Relaxed structures: CdSn5O6

In CdSn5O6, one Sn atom in 10 (site 2 of 3) was replaced by Sb or Bi. All runs used one cell of 24 atoms, in which the atoms and the lattice relaxed.

CdSn5O6 (Pmm2), relaxed in PBE (VASP):
{"group": "Pmm2", "cell": {"a": 3.934, "b": 11.539, "c": 4.934}, "sites": [["Cd", "1c", 0.5, 0, 0.7706], ["O", "1a", 0, 0, 0.9785], ["O", "1d", 0.5, 0.5, 0.0174], ["O", "2g", 0, 0.3342, 0.0017], ["O", "2h", 0.5, 0.1755, 0.0042], ["Sn", "1b", 0, 0.5, 0.2466], ["Sn", "2g", 0, 0.1639, 0.2156], ["Sn", "2h", 0.5, 0.3371, 0.7719]]}

Sb substituting for Sn (site 2 of 3) in CdSn5O6 (Pmm2), 1 in 10, relaxed in PBE (VASP):
{"group": "Amm2", "cell": {"a": 11.63, "b": 7.7, "c": 9.778}, "sites": [["Cd", "4d", 0, 0.2485, 0.1384], ["O", "2a", 0, 0, 0.0107], ["O", "2a", 0, 0, 0.5145], ["O", "4c", 0.3358, 0, 0.4916], ["O", "4c", 0.3426, 0, 0.9936], ["O", "4e", 0.5, 0.2456, 0.9854], ["O", "8f", 0.176, 0.2466, 0.9999], ["Sb", "2b", 0.5, 0, 0.8875], ["Sn", "2b", 0.5, 0, 0.3661], ["Sn", "4c", 0.1527, 0, 0.8876], ["Sn", "4c", 0.154, 0, 0.3899], ["Sn", "8f", 0.3334, 0.2456, 0.6122]]}

Bi substituting for Sn (site 2 of 3) in CdSn5O6 (Pmm2), 1 in 10, relaxed in PBE (VASP):
{"group": "Amm2", "cell": {"a": 11.606, "b": 7.755, "c": 9.758}, "sites": [["Bi", "2b", 0.5, 0, 0.8717], ["Cd", "4d", 0, 0.2496, 0.1427], ["O", "2a", 0, 0, 0.0176], ["O", "2a", 0, 0, 0.5189], ["O", "4c", 0.3334, 0, 0.4876], ["O", "4c", 0.3362, 0, 0.996], ["O", "4e", 0.5, 0.2471, 0.4837], ["O", "8f", 0.1749, 0.2488, 0.0016], ["Sn", "2b", 0.5, 0, 0.3632], ["Sn", "4c", 0.1519, 0, 0.8918], ["Sn", "4c", 0.1523, 0, 0.3911], ["Sn", "8f", 0.3339, 0.2444, 0.6091]]}
